Relaxed structures from a DFT study of interstitial As in AlSb (F-43m)

They can include metastable forms and reference structures, such as a clean host or a free molecule. Learned potentials proposed many of the starting structures, and made any amorphous part.

A periodic cell (Al64AsSb64, charge +1), relaxed in r2SCAN+rVV10:
129
Lattice="-12.3163 0 12.3163 0 12.3163 12.3163 -12.3163 12.3163 0" pbc="T T T"
Al -6.162 3.09 3.081
Al -9.229 6.169 3.075
Al -0.141 3.208 3.18
Sb -4.607 4.624 4.604
Sb -7.684 7.721 4.591
Sb -10.762 10.766 4.605
Sb -13.863 13.822 4.625
Al -3.018 3.098 6.108
Al -6.129 6.19 6.121
Al -6.185 12.309 6.138
Al -9.225 3.074 6.151
Al -15.38 9.231 6.161
Al -9.236 9.206 6.164
Al -18.471 12.313 6.164
Al -12.282 12.308 6.159
Sb -7.625 4.6 7.65
Sb -16.793 13.816 7.589
Sb -10.75 7.628 7.731
Sb -4.606 7.71 7.69
Sb -13.806 10.748 7.685
Sb -7.715 10.772 7.688
Sb -10.764 13.862 7.696
Sb -13.829 16.947 7.686
Al -18.207 15.462 9.053
Al -9.116 6.111 9.229
Al -3.023 6.199 9.215
Al -18.468 9.248 9.235
Al -12.277 9.215 9.24
Al -6.171 9.228 9.216
Al -15.332 12.3 9.219
Al -9.227 12.326 9.237
Al -3.157 12.295 9.213
Al -12.296 15.411 9.231
Al -6.176 15.405 9.235
Al -21.52 12.383 9.281
Sb -19.6 13.809 10.52
Sb -10.883 4.676 10.775
Sb -13.837 7.683 10.76
Sb -7.676 7.69 10.797
Sb -16.858 10.74 10.751
Sb -10.76 10.778 10.771
Sb -4.659 10.756 10.776
Sb -13.822 13.856 10.765
Sb -7.697 13.864 10.783
Sb -10.765 16.947 10.777
Sb -16.855 16.975 10.765
Sb -13.816 20.045 10.768
As -10.572 2.124 11.67
Al -20.847 15.538 12.025
Al -18.488 6.183 12.316
Al -15.353 9.218 12.318
Al -9.229 9.245 12.314
Al -3.13 9.183 12.285
Al -21.561 9.259 12.311
Al -0.205 12.222 12.342
Al -18.338 12.294 12.305
Al -12.294 12.32 12.314
Al -6.172 12.313 12.32
Al -15.341 15.407 12.302
Al -9.23 15.407 12.318
Al -3.142 15.389 12.306
Al -18.408 18.492 12.311
Al -12.297 18.49 12.312
Al -12.359 6.205 12.398
Sb -13.934 4.641 13.841
Sb -16.95 7.734 13.845
Sb -20.004 10.838 13.798
Sb -13.834 10.782 13.85
Sb -10.776 7.734 13.873
Sb -7.694 10.768 13.865
Sb -4.64 13.848 13.868
Sb -16.869 13.87 13.856
Sb -10.757 13.858 13.854
Sb -13.824 16.946 13.857
Sb -7.693 16.948 13.857
Sb -19.92 17.017 13.933
Sb -16.925 20.003 13.883
Sb -10.766 20.03 13.857
Sb -13.968 22.979 13.887
Sb -23.475 13.71 14.111
Al -15.429 6.201 15.396
Al -9.27 6.188 15.414
Al -18.482 9.29 15.371
Al -12.313 9.268 15.423
Al -21.534 12.332 15.379
Al -15.357 12.316 15.406
Al -9.228 12.318 15.399
Al -3.115 12.295 15.399
Al -18.414 15.373 15.413
Al -12.293 15.395 15.394
Al -15.367 18.464 15.405
Al -18.474 21.546 15.403
Al -12.321 21.537 15.401
Sb -13.859 7.715 16.93
Sb -16.93 10.797 16.926
Sb -20.021 13.879 16.92
Sb -13.829 13.862 16.943
Sb -7.685 13.854 16.937
Sb -16.918 16.941 16.946
Sb -10.756 16.936 16.934
Sb -20.009 20.011 16.946
Sb -10.762 10.797 16.956
Sb -23.097 16.966 16.959
Sb -13.835 20 16.956
Sb -16.943 23.077 16.954
Al -12.312 6.206 18.493
Al -15.392 9.255 18.469
Al -12.298 12.335 18.501
Al -21.554 15.407 18.478
Al -15.408 15.369 18.468
Al -12.31 18.441 18.484
Al -18.465 18.475 18.484
Al -21.534 21.571 18.484
Sb -13.865 10.802 20.015
Sb -16.981 13.858 19.994
Sb -10.763 13.889 20.048
Sb -13.892 16.929 19.997
Sb -20.023 16.953 20.013
Sb -16.928 20.024 20.018
Sb -23.087 20.058 20.027
Sb -20.018 23.117 20.036
Al -12.401 15.373 21.544
Al -12.295 9.3 21.562
Al -21.559 18.497 21.554
Al -15.405 18.469 21.551
Sb -13.963 13.832 23.079
Sb -16.962 16.954 23.088
Sb -20.02 20.04 23.089
Sb -23.094 23.167 23.137

A periodic cell (Al64AsSb64, charge +1), relaxed in r2SCAN+rVV10:
129
Lattice="-12.3163 0 12.3163 0 12.3163 12.3163 -12.3163 12.3163 0" pbc="T T T"
Al -6.169 3.091 3.087
Al -9.223 6.167 3.079
Al -3.121 6.194 3.104
Al -12.311 9.238 3.07
Al -0.116 3.193 3.176
Sb -4.631 4.627 4.628
Sb -7.685 7.708 4.615
Sb -10.752 10.791 4.584
Sb -13.863 13.831 4.626
Al -3.035 3.105 6.121
Al -12.283 12.315 6.149
Al -6.173 12.308 6.148
Al -9.231 3.079 6.167
Al -6.152 6.178 6.168
Al -15.382 9.234 6.155
Al -9.241 9.221 6.156
Sb -16.819 13.818 7.607
Sb -7.652 4.585 7.704
Sb -10.751 7.643 7.725
Sb -4.605 7.71 7.7
Sb -13.803 10.751 7.677
Sb -7.709 10.767 7.689
Sb -10.759 13.856 7.695
Sb -13.831 16.946 7.689
Al -18.248 15.43 9.11
Al -3.025 6.197 9.223
Al -12.278 9.22 9.239
Al -6.171 9.226 9.227
Al -15.328 12.3 9.216
Al -9.223 12.319 9.238
Al -3.152 12.299 9.213
Al -12.293 15.406 9.229
Al -9.168 6.107 9.264
Al -21.527 12.364 9.273
Sb -19.561 13.675 10.564
Sb -11.043 4.773 10.711
Sb -13.858 7.698 10.75
Sb -16.83 10.703 10.735
Sb -7.683 7.683 10.797
Sb -10.757 10.773 10.775
Sb -4.654 10.761 10.778
Sb -13.816 13.851 10.765
Sb -7.693 13.864 10.776
Sb -10.763 16.947 10.771
Sb -16.851 16.957 10.769
Sb -13.816 20.045 10.772
As -10.637 2.296 11.579
Al -20.788 15.289 12.161
Al -18.486 6.182 12.315
Al -15.352 9.21 12.326
Al -9.226 9.24 12.319
Al -3.11 9.206 12.29
Al -21.552 9.255 12.313
Al -18.267 12.216 12.339
Al -12.289 12.316 12.317
Al -6.171 12.316 12.32
Al -0.149 12.274 12.33
Al -15.332 15.4 12.309
Al -9.23 15.406 12.312
Al -3.143 15.395 12.31
Al -18.406 18.484 12.298
Al -12.291 18.491 12.312
Al -12.424 6.242 12.421
Sb -19.976 10.801 13.815
Sb -13.943 4.633 13.868
Sb -16.944 7.721 13.853
Sb -10.781 7.731 13.872
Sb -13.833 10.778 13.851
Sb -7.697 10.774 13.867
Sb -16.856 13.863 13.865
Sb -10.757 13.861 13.854
Sb -4.642 13.853 13.872
Sb -13.815 16.945 13.856
Sb -7.693 16.946 13.852
Sb -19.926 16.991 13.908
Sb -16.917 20.005 13.867
Sb -10.757 20.027 13.858
Sb -13.933 23.023 13.87
Sb -23.371 13.782 14.052
Al -9.279 6.166 15.398
Al -18.469 9.262 15.399
Al -12.312 9.269 15.425
Al -21.489 12.336 15.368
Al -15.346 12.313 15.415
Al -9.23 12.323 15.403
Al -3.102 12.305 15.396
Al -18.413 15.377 15.404
Al -12.29 15.399 15.399
Al -15.359 18.475 15.395
Al -18.469 21.545 15.389
Sb -13.858 7.716 16.937
Sb -16.923 10.794 16.933
Sb -20.002 13.882 16.928
Sb -13.821 13.862 16.947
Sb -7.693 13.859 16.946
Sb -10.754 16.94 16.939
Sb -16.925 16.951 16.921
Sb -20.017 20.004 16.915
Sb -13.83 20.019 16.94
Sb -16.94 23.077 16.941
Sb -10.768 10.802 16.957
Sb -23.098 16.965 16.968
Al -15.429 15.373 18.434
Al -12.312 6.209 18.498
Al -9.222 9.244 18.465
Al -15.389 9.257 18.479
Al -12.292 12.342 18.514
Al -21.549 15.405 18.48
Al -18.475 18.476 18.462
Al -12.308 18.464 18.47
Al -18.471 24.626 18.471
Sb -13.937 16.959 19.938
Sb -13.858 10.801 20.022
Sb -16.971 13.863 19.992
Sb -20.017 16.954 20.009
Sb -16.945 20.027 19.998
Sb -23.084 20.059 20.028
Sb -20.026 23.111 20.016
Sb -10.774 13.908 20.067
Al -18.487 15.408 21.547
Al -12.476 15.411 21.491
Al -21.553 18.496 21.55
Al -15.421 18.481 21.539
Al -18.478 21.565 21.539
Al -12.291 9.298 21.568
Sb -13.965 13.844 23.075
Sb -16.959 16.958 23.086
Sb -20.016 20.038 23.086
Sb -23.088 23.161 23.139

A periodic cell (Al27AsSb27, charge +1), relaxed in r2SCAN+rVV10:
55
Lattice="9.2372 0 -9.2372 0 9.2372 -9.2372 9.2372 9.2372 0" pbc="T T T"
Sb 16.942 16.952 -16.952
Sb 10.808 10.821 -16.949
Sb 13.862 13.914 -16.931
Al 6.186 9.261 -15.385
Al 9.25 12.33 -15.388
Sb 13.665 10.729 -13.913
Sb 7.72 10.795 -13.856
Sb 10.781 13.889 -13.871
Sb 17.001 14.109 -13.941
Sb 13.868 16.976 -13.862
Sb 10.803 7.712 -13.835
As 16.117 11.696 -12.921
Al 6.179 6.251 -12.31
Al 3.117 9.265 -12.312
Al 9.249 9.264 -12.314
Al 6.179 12.331 -12.319
Al 12.261 12.337 -12.309
Sb 13.964 13.784 -10.857
Sb 10.77 4.653 -10.774
Sb 7.722 7.747 -10.757
Sb 4.643 10.806 -10.775
Sb 10.768 10.795 -10.757
Sb 7.709 13.876 -10.783
Sb 10.865 16.881 -10.815
Sb 13.834 7.726 -10.747
Sb 16.958 10.687 -10.532
Al 12.42 15.313 -9.32
Al 9.241 6.191 -9.224
Al 0.166 9.107 -9.197
Al 6.176 9.274 -9.231
Al 12.306 9.273 -9.208
Al 9.232 12.336 -9.241
Al 6.157 3.094 -9.139
Sb 4.661 7.653 -7.757
Sb 10.856 13.841 -7.758
Sb 7.725 4.65 -7.674
Sb 10.771 7.731 -7.686
Sb 7.711 10.81 -7.692
Sb 13.848 10.788 -7.654
Al 0.167 6.247 -6.304
Al 3.049 9.119 -6.28
Al 12.319 6.205 -6.153
Al 6.177 12.347 -6.192
Al 3.099 3.098 -6.132
Al 6.178 6.17 -6.145
Al 9.229 9.272 -6.144
Sb 4.64 4.638 -4.61
Sb 7.717 7.707 -4.619
Sb 10.812 10.775 -4.627
Al 0.08 3.093 -3.13
Al 3.104 6.162 -3.075
Al 9.243 6.165 -3.088
Al 6.161 9.193 -3.099
Al 3.112 3.114 -0.016
Al 6.173 6.175 -0.02

A periodic cell (Al27AsSb27, atomic moments summing to 0.5 μB), relaxed in r2SCAN+rVV10:
55
Lattice="9.2372 0 -9.2372 0 9.2372 -9.2372 9.2372 9.2372 0" pbc="T T T"
Sb 10.784 10.735 -16.961
Sb 16.933 16.908 -16.954
Sb 13.942 13.718 -16.927
Al 9.276 12.27 -15.396
Al 12.401 15.254 -15.404
Al 15.414 18.442 -15.402
Sb 10.776 7.676 -13.864
Sb 13.876 10.73 -13.858
Sb 7.704 10.761 -13.867
Sb 16.945 13.808 -13.879
Sb 13.869 16.89 -13.893
Sb 10.843 13.744 -13.842
Al 12.291 6.136 -12.307
Al 9.242 9.217 -12.332
Al 6.16 12.3 -12.327
Al 12.372 12.26 -12.309
Al 15.409 15.353 -12.345
Al 15.262 9.275 -12.129
Sb 10.773 4.529 -10.822
Sb 7.704 7.674 -10.801
Sb 4.591 10.737 -10.848
Sb 10.749 10.807 -10.811
Sb 13.888 13.834 -10.772
Sb 7.696 13.888 -10.838
Sb 10.76 16.903 -10.833
Sb 13.78 7.665 -10.699
Sb 16.926 10.798 -10.716
Al 9.284 6.121 -9.326
Al 6.107 9.188 -9.301
Al 12.411 9.467 -9.282
Al 3.1 12.271 -9.256
Al 9.227 12.361 -9.287
Al 12.308 15.38 -9.283
Al 9.242 18.434 -9.26
Al 6.247 3.178 -9.164
Al 6.15 15.344 -9.229
Sb 11.36 7.353 -8.233
Sb 7.665 10.765 -7.83
Sb 4.599 7.673 -7.721
Sb 10.771 13.858 -7.723
Sb 7.795 4.715 -7.62
Sb 13.936 10.863 -7.644
Al 3.062 3.109 -6.161
Al 3.079 9.213 -6.163
Al 6.211 12.217 -6.17
Al 9.232 15.377 -6.167
Al 6.138 6.192 -6.126
As 10.103 7.523 -5.962
Al 8.856 9.503 -5.903
Sb 4.608 4.618 -4.608
Sb 10.772 10.814 -4.616
Sb 7.466 7.742 -4.412
Al 9.26 6.163 -3.215
Al 12.289 9.186 -3.148
Al 9.22 12.279 -3.075

A periodic cell (Al27AsSb27, atomic moments summing to 0.5 μB), relaxed in r2SCAN+rVV10:
55
Lattice="9.2372 0 -9.2372 0 9.2372 -9.2372 9.2372 9.2372 0" pbc="T T T"
Sb 10.687 10.757 -16.855
Sb 13.79 13.899 -16.887
Sb 16.921 16.966 -16.893
Sb 8.132 10.509 -14.105
Sb 10.921 7.483 -13.953
Sb 13.853 10.767 -13.916
Sb 16.917 13.846 -13.912
Sb 10.794 13.924 -13.787
Sb 13.863 17.013 -13.795
Al 9.471 9.009 -12.391
Al 12.359 12.303 -12.348
Al 15.403 15.379 -12.349
As 7.378 11.001 -11.678
Sb 10.873 10.694 -10.858
Sb 10.759 4.619 -10.812
Sb 7.734 7.665 -10.843
Sb 13.857 7.68 -10.825
Sb 16.92 10.784 -10.802
Sb 13.858 13.865 -10.796
Sb 10.746 16.969 -10.778
Sb 7.611 14.093 -10.739
Sb 4.325 10.858 -10.618
Al 9.077 12.184 -9.556
Al 6.144 9.291 -9.418
Al 9.243 6.157 -9.269
Al 12.36 9.206 -9.253
Al 15.393 12.32 -9.256
Al 12.267 15.369 -9.265
Al 18.43 9.251 -9.237
Al 12.125 3.142 -9.08
Al 15.321 6.258 -9.132
Sb 10.647 13.749 -7.902
Sb 4.612 7.723 -7.819
Sb 7.646 10.78 -7.801
Sb 7.693 4.641 -7.73
Sb 10.776 7.705 -7.721
Sb 13.868 10.775 -7.711
Al 9.197 9.267 -6.251
Al 12.215 12.306 -6.285
Al 9.249 15.316 -6.251
Al 9.293 3.224 -6.159
Al 6.146 6.211 -6.245
Al 3.093 9.187 -6.199
Al 6.144 12.31 -6.217
Al 6.152 0.033 -6.13
Al 12.31 6.239 -6.1
Sb 4.606 4.581 -4.798
Sb 7.669 7.742 -4.692
Sb 10.723 10.789 -4.684
Al 3.169 6.04 -3.112
Al 9.192 6.253 -3.108
Al 6.147 9.249 -3.112
Al 12.244 9.298 -3.085
Al 9.212 12.321 -3.115
Al 5.727 3.414 -2.773

A periodic cell (Al27AsSb27, atomic moments summing to 0.4 μB), relaxed in r2SCAN+rVV10:
55
Lattice="9.2372 0 -9.2372 0 9.2372 -9.2372 9.2372 9.2372 0" pbc="T T T"
Sb 13.857 13.819 -16.971
Sb 10.817 10.837 -16.862
Sb 16.944 16.889 -16.944
Al 9.323 12.404 -15.31
Sb 14.023 16.937 -14.158
Sb 10.761 7.679 -13.868
Sb 13.862 10.753 -13.859
Sb 16.91 13.834 -13.86
Sb 7.767 10.832 -13.828
Sb 10.854 13.938 -13.779
Al 9.241 9.212 -12.311
Al 12.338 12.278 -12.295
Al 15.33 15.385 -12.306
As 12.788 16.274 -11.816
Sb 10.744 4.599 -10.806
Sb 7.664 7.683 -10.815
Sb 13.841 7.668 -10.796
Sb 16.948 10.727 -10.788
Sb 4.607 10.81 -10.788
Sb 10.773 10.754 -10.774
Sb 7.655 13.806 -10.783
Sb 13.936 13.685 -10.699
Sb 10.451 16.909 -10.609
Al 9.191 6.132 -9.277
Al 6.111 9.209 -9.283
Al 12.328 15.379 -9.299
Al 6.233 2.963 -9.167
Al 12.309 9.199 -9.25
Al 9.216 12.284 -9.243
Al 9.172 0.125 -9.056
Sb 7.72 4.59 -7.676
Sb 4.578 7.683 -7.731
Sb 10.742 7.663 -7.743
Sb 7.661 10.738 -7.733
Sb 13.844 10.729 -7.689
Sb 10.772 13.827 -7.726
Al 6.345 0.115 -6.243
Al 6.114 6.129 -6.208
Al 12.328 6.147 -6.237
Al 9.196 9.186 -6.201
Al 6.154 12.288 -6.177
Al 12.29 12.277 -6.176
Al 9.243 15.341 -6.156
Al 3.086 9.209 -6.149
Sb 4.586 4.595 -4.654
Sb 7.649 7.662 -4.662
Sb 10.732 10.728 -4.657
Al 3.09 0.071 -3.078
Al 6.127 3.077 -3.104
Al 3.06 6.131 -3.1
Al 9.142 6.132 -3.08
Al 6.151 9.199 -3.088
Al 9.219 12.283 -3.102
Al 3.062 3.087 -0.028
Al 6.142 6.137 -0.023

A periodic cell (Al27AsSb27, charge +1), relaxed in HSE06:
55
Lattice="9.2372 0 -9.2372 0 9.2372 -9.2372 9.2372 9.2372 0" pbc="T T T"
Sb 13.847 13.834 -16.973
Sb 16.916 16.914 -16.953
Sb 10.801 10.811 -16.891
Al 9.297 12.358 -15.336
Sb 13.896 16.937 -14.053
Sb 10.762 7.673 -13.868
Sb 13.85 10.744 -13.877
Sb 16.925 13.805 -13.916
Sb 7.742 10.815 -13.829
Sb 10.823 13.896 -13.81
Al 6.237 6.141 -12.338
Al 9.242 9.207 -12.326
Al 12.29 12.236 -12.343
As 12.991 16.08 -11.651
Sb 10.757 4.604 -10.797
Sb 7.706 7.686 -10.791
Sb 13.832 7.679 -10.8
Sb 10.755 10.746 -10.782
Sb 4.605 10.786 -10.79
Sb 16.921 10.764 -10.8
Sb 13.879 13.67 -10.756
Sb 7.659 13.836 -10.786
Sb 10.586 16.938 -10.741
Al 9.237 6.147 -9.258
Al 6.105 9.185 -9.288
Al 12.31 9.214 -9.261
Al 9.189 12.275 -9.268
Al 3.054 6.139 -9.164
Al 9.17 0.108 -9.118
Al 6.275 3.027 -9.127
Sb 4.601 7.682 -7.692
Sb 10.758 7.699 -7.727
Sb 7.647 10.734 -7.748
Sb 13.836 10.769 -7.714
Sb 10.714 13.807 -7.708
Sb 7.745 4.64 -7.65
Al 6.281 0.113 -6.226
Al 6.137 6.146 -6.159
Al 12.289 6.125 -6.237
Al 3.067 9.204 -6.154
Al 9.197 9.218 -6.2
Al 6.126 12.274 -6.204
Al 12.298 12.309 -6.171
Al 9.226 15.379 -6.168
Sb 10.732 10.767 -4.665
Sb 4.598 4.603 -4.639
Sb 7.671 7.697 -4.639
Al 3.067 0.063 -3.094
Al 6.131 3.076 -3.095
Al 3.061 6.132 -3.097
Al 9.161 6.125 -3.106
Al 6.135 9.21 -3.088
Al 9.227 12.307 -3.097
Al 3.06 3.074 -0.025
Al 6.129 6.149 -0.028

A periodic cell (Al27AsSb27, charge -1), relaxed in HSE06:
55
Lattice="9.2372 0 -9.2372 0 9.2372 -9.2372 9.2372 9.2372 0" pbc="T T T"
Sb 13.916 13.866 -16.964
Sb 10.839 10.856 -16.896
Sb 16.895 16.928 -16.901
Al 9.24 12.304 -15.385
Al 12.34 15.342 -15.392
Al 15.4 18.457 -15.403
Sb 10.792 7.667 -13.911
Sb 7.707 10.745 -13.872
Sb 13.898 10.736 -13.9
Sb 10.78 13.785 -13.881
Sb 16.975 13.869 -13.921
Sb 13.92 16.902 -13.921
Al 12.358 12.27 -12.353
Al 9.263 9.203 -12.349
Al 6.163 12.265 -12.325
Al 15.403 15.345 -12.347
Al 9.411 15.449 -12.291
As 11.776 16.396 -11.769
Sb 7.743 13.788 -10.891
Sb 10.803 4.637 -10.803
Sb 7.705 7.671 -10.815
Sb 13.906 7.666 -10.793
Sb 10.807 10.738 -10.807
Sb 4.633 10.777 -10.764
Sb 16.894 10.856 -10.844
Sb 13.896 13.789 -10.786
Sb 9.851 16.508 -9.842
Al 12.311 15.45 -9.416
Al 9.252 6.159 -9.25
Al 6.182 9.213 -9.255
Al 12.348 9.202 -9.263
Al 9.271 12.306 -9.275
Al 6.255 15.345 -9.303
Al 15.391 12.303 -9.242
Al 9.089 0.309 -9.095
Sb 4.62 7.661 -7.761
Sb 10.894 13.792 -7.758
Sb 7.72 4.598 -7.718
Sb 10.817 7.67 -7.702
Sb 13.873 10.744 -7.71
Sb 7.738 10.756 -7.732
Al 9.307 15.351 -6.269
Al 6.182 6.136 -6.176
Al 3.106 9.201 -6.204
Al 9.26 9.211 -6.175
Al 6.197 12.291 -6.193
Al 12.324 12.263 -6.171
Sb 4.641 4.579 -4.646
Sb 7.766 7.66 -4.612
Sb 10.773 10.774 -4.627
Al 3.179 0.084 -3.165
Al 0.019 3.116 -3.116
Al 3.12 6.153 -3.123
Al 6.2 9.198 -3.107
Al 3.114 3.117 -0.014

A periodic cell (Al27AsSb27, net moment 1 μB), relaxed in HSE06:
55
Lattice="9.2372 0 -9.2372 0 9.2372 -9.2372 9.2372 9.2372 0" pbc="T T T"
Sb 13.911 13.843 -16.972
Sb 10.841 10.825 -16.916
Sb 16.88 16.934 -16.855
Al 6.154 9.249 -15.373
Al 9.246 12.3 -15.406
Al 12.359 15.36 -15.426
Sb 10.804 7.674 -13.89
Sb 13.889 10.739 -13.905
Sb 7.725 10.764 -13.866
Sb 10.821 13.784 -13.917
Sb 16.974 13.851 -13.918
Sb 13.922 16.901 -13.909
Al 9.367 15.404 -12.37
Al 15.436 15.358 -12.35
Al 9.268 9.21 -12.346
Al 6.189 12.297 -12.335
Al 12.36 12.265 -12.348
As 11.709 16.389 -11.716
Sb 16.88 10.857 -10.866
Sb 10.807 4.628 -10.803
Sb 7.726 7.676 -10.811
Sb 13.896 7.673 -10.798
Sb 10.82 10.732 -10.806
Sb 4.651 10.779 -10.78
Sb 7.752 13.826 -10.829
Sb 13.92 13.79 -10.812
Sb 9.846 16.497 -9.83
Al 12.343 15.364 -9.362
Al 9.26 6.148 -9.256
Al 6.192 9.213 -9.268
Al 12.355 9.205 -9.255
Al 9.297 12.294 -9.27
Al 6.221 15.378 -9.272
Al 15.398 12.305 -9.239
Al 9.012 0.317 -9.071
Sb 4.622 7.669 -7.769
Sb 7.724 4.599 -7.721
Sb 10.814 7.672 -7.716
Sb 7.737 10.763 -7.745
Sb 13.882 10.752 -7.71
Sb 10.872 13.791 -7.718
Al 6.181 6.135 -6.191
Al 3.106 9.194 -6.197
Al 9.262 9.217 -6.201
Al 6.197 12.285 -6.196
Al 12.348 12.262 -6.16
Al 9.303 15.363 -6.224
Sb 4.654 4.591 -4.646
Sb 7.753 7.681 -4.637
Sb 10.762 10.774 -4.643
Al 3.178 0.09 -3.193
Al 0.027 3.112 -3.112
Al 3.122 6.144 -3.116
Al 6.181 9.2 -3.116
Al 3.111 3.097 -0.031

A periodic cell (Al27AsSb27, charge -3), relaxed in HSE06:
55
Lattice="9.2372 0 -9.2372 0 9.2372 -9.2372 9.2372 9.2372 0" pbc="T T T"
Sb 13.903 13.893 -17.11
Sb 10.788 10.831 -16.895
Sb 16.927 16.97 -16.919
Al 15.274 12.387 -15.285
Al 12.463 15.249 -15.228
As 13.818 13.731 -13.868
Sb 17.095 13.875 -13.9
Sb 10.744 7.732 -13.833
Sb 13.854 10.546 -13.829
Sb 7.7 10.796 -13.826
Sb 10.582 13.903 -13.775
Sb 13.841 17.13 -13.849
Al 15.197 15.221 -12.485
Al 12.405 12.391 -12.405
Al 9.263 3.112 -12.32
Al 12.298 6.196 -12.287
Al 9.194 9.223 -12.24
Sb 7.58 7.602 -10.871
Sb 4.624 10.791 -10.751
Sb 10.793 10.802 -10.8
Sb 16.914 10.822 -10.772
Sb 10.764 16.972 -10.76
Sb 10.751 4.649 -10.747
Sb 13.837 7.738 -10.734
Sb 7.711 13.859 -10.734
Sb 13.792 13.873 -10.584
Al 12.326 3.114 -9.26
Al 6.213 9.223 -9.254
Al 9.234 0.055 -9.213
Al 6.133 3.11 -9.18
Al 3.048 6.18 -9.165
Al 9.218 6.256 -9.232
Al 12.242 9.233 -9.199
Al 9.228 12.262 -9.222
Sb 7.704 4.651 -7.696
Sb 4.614 7.733 -7.709
Sb 7.654 10.802 -7.653
Sb 13.829 10.794 -7.693
Sb 10.747 13.859 -7.705
Sb 10.849 7.619 -7.6
Al 0.051 6.179 -6.163
Al 6.16 6.198 -6.153
Al 3.061 9.197 -6.15
Al 9.253 9.232 -6.205
Al 6.149 0.079 -6.144
Al 3.066 3.109 -6.146
Al 9.195 3.122 -6.117
Sb 4.612 4.658 -4.601
Sb 7.71 7.741 -4.612
Sb 10.756 10.796 -4.618
Al 3.068 0.076 -3.066
Al 6.156 3.107 -3.054
Al 9.152 6.191 -3.038
Al 6.165 9.191 -3.045
Al 6.173 6.187 -0.052

A periodic cell (Al27AsSb27, charge -2, net moment 1 μB), relaxed in HSE06:
55
Lattice="9.2372 0 -9.2372 0 9.2372 -9.2372 9.2372 9.2372 0" pbc="T T T"
Sb 13.89 13.889 -17.054
Sb 10.792 10.809 -16.895
Sb 16.924 16.976 -16.917
Al 15.284 12.312 -15.304
Al 12.457 15.343 -15.248
As 13.814 13.821 -13.87
Sb 17.024 13.867 -13.884
Sb 10.734 7.701 -13.831
Sb 13.853 10.54 -13.833
Sb 7.714 10.814 -13.829
Sb 10.657 13.893 -13.793
Sb 13.839 17.197 -13.847
Al 15.201 15.311 -12.467
Al 12.4 12.313 -12.386
Al 9.236 3.108 -12.308
Al 12.298 6.178 -12.289
Al 9.197 9.226 -12.261
Sb 7.599 7.625 -10.853
Sb 10.776 10.793 -10.782
Sb 16.91 10.8 -10.775
Sb 10.772 16.98 -10.76
Sb 10.749 4.642 -10.748
Sb 13.834 7.71 -10.729
Sb 4.622 10.81 -10.738
Sb 7.704 13.867 -10.749
Sb 13.805 13.867 -10.636
Al 6.191 9.225 -9.253
Al 9.234 0.046 -9.214
Al 6.146 3.104 -9.2
Al 12.314 3.109 -9.239
Al 3.042 6.171 -9.19
Al 9.218 6.239 -9.23
Al 12.264 9.237 -9.202
Al 9.226 12.288 -9.222
Sb 7.707 4.641 -7.692
Sb 4.62 7.705 -7.713
Sb 7.668 10.79 -7.672
Sb 13.832 10.811 -7.705
Sb 10.751 13.866 -7.694
Sb 10.826 7.647 -7.62
Al 6.164 0.111 -6.157
Al 0.013 6.167 -6.167
Al 6.16 6.178 -6.153
Al 3.05 9.163 -6.16
Al 9.246 9.236 -6.182
Al 3.067 3.107 -6.145
Al 9.223 3.114 -6.127
Sb 4.611 4.649 -4.602
Sb 7.721 7.704 -4.613
Sb 10.739 10.816 -4.617
Al 3.052 0.113 -3.051
Al 6.154 3.105 -3.059
Al 9.197 6.179 -3.031
Al 6.176 9.159 -3.038
Al 6.182 6.179 -0.025

A periodic cell (Al27AsSb27, charge +1), relaxed in DD-RSH-CAM:
55
Lattice="9.2372 0 -9.2372 0 9.2372 -9.2372 9.2372 9.2372 0" pbc="T T T"
Sb 13.847 13.834 -16.973
Sb 16.916 16.914 -16.954
Sb 10.802 10.811 -16.89
Al 9.298 12.359 -15.334
Sb 13.896 16.937 -14.054
Sb 10.762 7.673 -13.868
Sb 13.851 10.744 -13.878
Sb 16.925 13.804 -13.916
Sb 7.743 10.816 -13.828
Sb 10.825 13.898 -13.808
Al 6.235 6.141 -12.338
Al 9.242 9.207 -12.326
Al 12.29 12.235 -12.343
As 12.992 16.081 -11.649
Sb 10.757 4.604 -10.797
Sb 7.705 7.686 -10.791
Sb 13.832 7.679 -10.801
Sb 10.755 10.746 -10.781
Sb 4.605 10.787 -10.79
Sb 16.92 10.764 -10.801
Sb 13.879 13.668 -10.756
Sb 7.659 13.836 -10.786
Sb 10.585 16.938 -10.741
Al 9.237 6.147 -9.258
Al 6.104 9.185 -9.289
Al 12.31 9.214 -9.261
Al 9.189 12.274 -9.268
Al 3.054 6.138 -9.165
Al 9.169 0.109 -9.117
Al 6.276 3.027 -9.126
Sb 4.601 7.682 -7.692
Sb 10.757 7.7 -7.726
Sb 7.646 10.733 -7.749
Sb 13.835 10.769 -7.714
Sb 10.713 13.807 -7.709
Sb 7.747 4.641 -7.648
Al 6.282 0.114 -6.226
Al 6.137 6.146 -6.16
Al 12.289 6.125 -6.238
Al 3.068 9.204 -6.154
Al 9.196 9.219 -6.2
Al 6.127 12.273 -6.205
Al 12.297 12.309 -6.171
Al 9.226 15.38 -6.168
Sb 10.732 10.767 -4.664
Sb 4.598 4.603 -4.64
Sb 7.671 7.698 -4.64
Al 3.067 0.061 -3.093
Al 6.13 3.076 -3.095
Al 3.061 6.131 -3.097
Al 9.161 6.124 -3.106
Al 6.135 9.21 -3.088
Al 9.227 12.307 -3.097
Al 3.06 3.074 -0.026
Al 6.129 6.149 -0.029
